KAgTe (P4/nmm)

The starting structure is that of KLiTe (P4/nmm), with Li replaced by Ag.

Method
PBEsol: plane-wave DFT (our DFT code), gave the structure
HSE03: hybrid DFT (VASP), at the PBEsol geometry
PET-MAD-S 1.6+D3(BJ): machine-learned potential, relaxed for itself
SCAN: meta-GGA DFT (VASP), at the PBEsol geometry

Computing times, on virtual CPUs of a shared Intel Xeon (Granite Rapids) server
Method | k-points | One run
PBEsol (our DFT code) | 6×6×4 | 50 s on 1 CPU
SCAN (VASP) | 6×6×4 | not given
HSE03 (VASP) | 3×3×2 | not given
PET-MAD-S 1.6+D3(BJ) | n/a | under 1 s on 1 CPU
One run is the wall time to compute the 6-atom cell from scratch, at fixed geometry with those k-points, plus any analysis of its bands, orbitals and charges, which differs between methods.

Spin-orbit coupling is left out of the properties listed below, though the crystal holds Te.

Structure
The crystal is tetragonal (P4/nmm). Its primitive cell in POSCAR format:
KAgTe
1.0
4.7197 0 0
0 0 -4.7197
0 7.8798 0
K Ag Te
2 2 2
Direct
0.5 0 0.6701
0 0.5 0.3299
0.5 0.5 0
0 0 0
0.5 0 0.2112
0 0.5 0.7888

Properties
Property | Method and value
Band gap (eV) | PBEsol gives 0.73, HSE03 gives 1.44, SCAN gives 1.15
Formation energy (eV/atom) | PBEsol gives −0.593, PET-MAD-S 1.6+D3(BJ) gives −0.761
Volume per atom (Å³) | PBEsol gives 29.26, PET-MAD-S 1.6+D3(BJ) gives 29.32
Bulk modulus (GPa) | PBEsol gives 26, PET-MAD-S 1.6+D3(BJ) gives 29
Harmonic-mean electron mass (m_e) | PBEsol gives 0.126, SCAN gives 0.161
Harmonic-mean hole mass (m_e) | PBEsol gives 0.30, SCAN gives 0.38
Shear modulus (GPa) | PBEsol gives 12, PET-MAD-S 1.6+D3(BJ) gives 13

In PBEsol the gap is direct; the valence edge is mainly Te p; the conduction edge is mainly K s and Te s. Local-orbital PBE in the program CP2K disagrees on the volume per atom, giving 31.48 Å³.

Stability
At 0 K, PBEsol finds no imaginary vibration at the zone centre.